Magnetic moments of CsAgCrF6 (Imma)

The starting structure is that of CsCuVF6 (Imma), with V replaced by Cr, and Cu replaced by Ag.

Method
VASP relaxed the atoms and the lattice in PBE+U, with PBE PAW potentials (F, Cr_pv, Ag, Cs_sv), a 520 eV cutoff, Gaussian smearing of 0.05 eV, U = 3.7 eV on Cr d and 4×4×4 k-points along the computed cell's own vectors. r2SCAN was run once at that geometry, with no U, from the same starting spins. Its potential for Cr has the 3p shell in the core. The spins are collinear and spin–orbit coupling is left out, so no moment has an orbital part. An atom's moment is the part within a sphere round it, so the atoms' moments needn't add up to the cell's. In a test, such moments on V to Ni lay typically 0.2 to 0.4 μB from measured ordered moments. In a test, a search of spin orders like the one below ended with antiparallel spins for three in four known antiferromagnets, and with parallel ones for seven in eight ferromagnets.

Computing times, on virtual CPUs of a shared server
Method | k-points | Work | Runs | Total CPU time
PBE+U (VASP) | 4×4×4 | 1 cell of 18 atoms, relaxed | 8 | 5.4 h
r2SCAN (VASP) | 4×4×4 | 1 cell of 18 atoms, fixed geometry | 1 | 2.6 h
A total includes any relaxation, mostly from another method's geometry, and further runs for band edges, spin states, other properties or references, whose cells and meshes can differ.

In a metal, r2SCAN tends to overstate moments. The PBE+U formation energy is against the pure elements, each relaxed by the same method but with no U on Cr. It includes the fitted corrections of Wang et al. (2021) that the Materials Project uses: −0.462 eV for each F and −1.999 eV for each Cr. In a test on known compounds, such values lay typically 0.05 eV per atom from measured enthalpies, and over 0.18 in one case of ten. It doesn't show whether the crystal is stable against other compounds.

Structure
The crystal is orthorhombic (Imma). Its 18-atom cell in POSCAR format:
CsAgCrF6
1.0
-3.8384 3.8784 5.3662
3.8384 -3.8784 5.3662
3.8384 3.8784 -5.3662
F Cr Ag Cs
12 2 2 2
Direct
0.2638 0.0138 0.25
0.9247 0.6747 0.25
0.3653 0.6941 0.313
0.8811 0.0523 0.187
0.3653 0.0523 0.6712
0.8811 0.6941 0.8288
0.7362 0.9862 0.75
0.0753 0.3253 0.75
0.6347 0.3059 0.687
0.1189 0.9477 0.813
0.6347 0.9477 0.3288
0.1189 0.3059 0.1712
0 0 0
0.5 0 0.5
0 0 0.5
0 0.5 0
0.399 0.649 0.75
0.601 0.351 0.25

Spin moments in μB, in the same order of atoms:
PBE+U: 0.00 0.00 0.02 −0.02 0.02 −0.02 0.00 0.00 0.02 −0.02 0.02 −0.02 2.87 −2.87 0.00 0.00 0.00 0.00
r2SCAN: 0.00 0.00 0.01 −0.01 0.01 −0.01 0.00 0.00 0.01 −0.01 0.01 −0.01 2.75 −2.75 0.00 0.00 0.00 0.00

Results
Property | Method and value
Net spin moment of the 18-atom cell | PBE+U gives 0.01 μB, r2SCAN gives 0.00 μB
Formation energy | PBE+U gives −2.568 eV/atom
Volume | PBE+U gives 17.75 Å³ per atom

In PBE+U the state given has antiparallel spins that cancel, and no gap or one of under 0.1 eV. Its spins started with sizes of 4 μB on Cr. The crystal was first relaxed from a start with parallel spins, and one other pattern of signs was then tried at that geometry. That lay 3 meV per atom of Cr below the first state, so it was relaxed in its turn and is the one given. The first had parallel spins, with a net moment of 5.50 μB for this cell. So small a difference leaves the true order open. The relaxation kept the symmetry of the atoms and their starting spins. Any distortions of under 0.02 Å were then averaged out.